Relaxed structures: IrGa2

Superlattices of IrGa2 and IrSi2 were built with (010) interfaces. Each has n planes of Ga and then n of Si, and n was varied. Each stands free: its atoms and lattice relaxed, so the two kinds of layer share one in-plane lattice. The two pure crystals are given unstrained, in the same structure.

IrGaSi (P2/m), 1 + 1 superlattice, relaxed in PBEsol (GPAW):
{"group": "P2/m", "cell": {"a": 7.485, "b": 3.001, "c": 8.55, "beta": 112.39}, "sites": [["Ga", "2n", 0.1035, 0.5, 0.6401], ["Ga", "2n", 0.22, 0.5, 0.1027], ["Ir", "2m", 0.0479, 0, 0.8486], ["Ir", "2n", 0.4539, 0.5, 0.6488], ["Si", "2m", 0.2845, 0, 0.3914], ["Si", "2m", 0.3871, 0, 0.8566]]}

IrGaSi (P2/c), 2 + 2 superlattice, relaxed in PBEsol (GPAW):
{"group": "P2/c", "cell": {"a": 7.021, "b": 6.861, "c": 8.441, "beta": 115.61}, "sites": [["Ga", "4g", 0.1144, 0.1217, 0.1596], ["Ga", "4g", 0.4088, 0.1234, 0.581], ["Ir", "4g", 0.1954, 0.4113, 0.397], ["Ir", "4g", 0.2032, 0.1616, 0.8951], ["Si", "4g", 0.1048, 0.367, 0.6353], ["Si", "4g", 0.4594, 0.3742, 0.0988]]}
